Relaxed structures: LaAuIn5

One point defect at a time was put into LaAuIn5: La-on-In antisite (12-fold site); In-on-La antisite; La-on-Au antisite. The perfect cell has 28 atoms. Its lattice was held, and the atoms relaxed.

A neutral La-on-In antisite (12-fold site) in LaAuIn5 (P4/mmm), 28-atom cell, relaxed in r2SCAN:
{"group": "I4/mmm", "cell": {"a": 9.697, "c": 15.262}, "sites": [["Au", "8f", 0.25, 0.25, 0.25], ["In", "2a", 0, 0, 0], ["In", "4c", 0, 0.5, 0], ["In", "16n", 0, 0.2442, 0.3509], ["In", "16n", 0, 0.2583, 0.1512], ["La", "2b", 0, 0, 0.5], ["La", "8h", 0.2396, 0.2396, 0]]}

A neutral La-on-In antisite (12-fold site) in LaAuIn5 (P4/mmm), 28-atom cell, relaxed in PBEsol:
{"group": "I4/mmm", "cell": {"a": 9.603, "c": 15.079}, "sites": [["Au", "8f", 0.25, 0.25, 0.25], ["In", "2a", 0, 0, 0], ["In", "4c", 0, 0.5, 0], ["In", "16n", 0, 0.2455, 0.3518], ["In", "16n", 0, 0.2575, 0.1502], ["La", "2b", 0, 0, 0.5], ["La", "8h", 0.2406, 0.2406, 0]]}

A neutral In-on-La antisite in LaAuIn5 (P4/mmm), 28-atom cell, relaxed in r2SCAN:
{"group": "I4/mmm", "cell": {"a": 9.697, "c": 15.262}, "sites": [["Au", "4d", 0, 0.5, 0.25], ["Au", "4e", 0, 0, 0.2555], ["In", "2a", 0, 0, 0], ["In", "8h", 0.2463, 0.2463, 0], ["In", "16n", 0, 0.2431, 0.1452], ["In", "16n", 0, 0.2524, 0.3507], ["La", "2b", 0, 0, 0.5], ["La", "4c", 0, 0.5, 0]]}

A neutral In-on-La antisite in LaAuIn5 (P4/mmm), 28-atom cell, relaxed in PBEsol:
{"group": "I4/mmm", "cell": {"a": 9.603, "c": 15.079}, "sites": [["Au", "4d", 0, 0.5, 0.25], ["Au", "4e", 0, 0, 0.255], ["In", "2a", 0, 0, 0], ["In", "8h", 0.2472, 0.2472, 0], ["In", "16n", 0, 0.2441, 0.145], ["In", "16n", 0, 0.2521, 0.3518], ["La", "2b", 0, 0, 0.5], ["La", "4c", 0, 0.5, 0]]}

A neutral La-on-Au antisite in LaAuIn5 (P4/mmm), 28-atom cell, relaxed in r2SCAN:
{"group": "I4/mmm", "cell": {"a": 9.697, "c": 15.262}, "sites": [["Au", "2b", 0, 0, 0.5], ["Au", "4c", 0, 0.5, 0], ["In", "8f", 0.25, 0.25, 0.25], ["In", "16n", 0, 0.2514, 0.398], ["In", "16n", 0, 0.2639, 0.1068], ["La", "2a", 0, 0, 0], ["La", "4d", 0, 0.5, 0.25], ["La", "4e", 0, 0, 0.2513]]}

A neutral La-on-Au antisite in LaAuIn5 (P4/mmm), 28-atom cell, relaxed in PBEsol:
{"group": "I4/mmm", "cell": {"a": 9.603, "c": 15.079}, "sites": [["Au", "2b", 0, 0, 0.5], ["Au", "4c", 0, 0.5, 0], ["In", "8f", 0.25, 0.25, 0.25], ["In", "16n", 0, 0.2511, 0.3972], ["In", "16n", 0, 0.263, 0.1073], ["La", "2a", 0, 0, 0], ["La", "4d", 0, 0.5, 0.25], ["La", "4e", 0, 0, 0.2512]]}
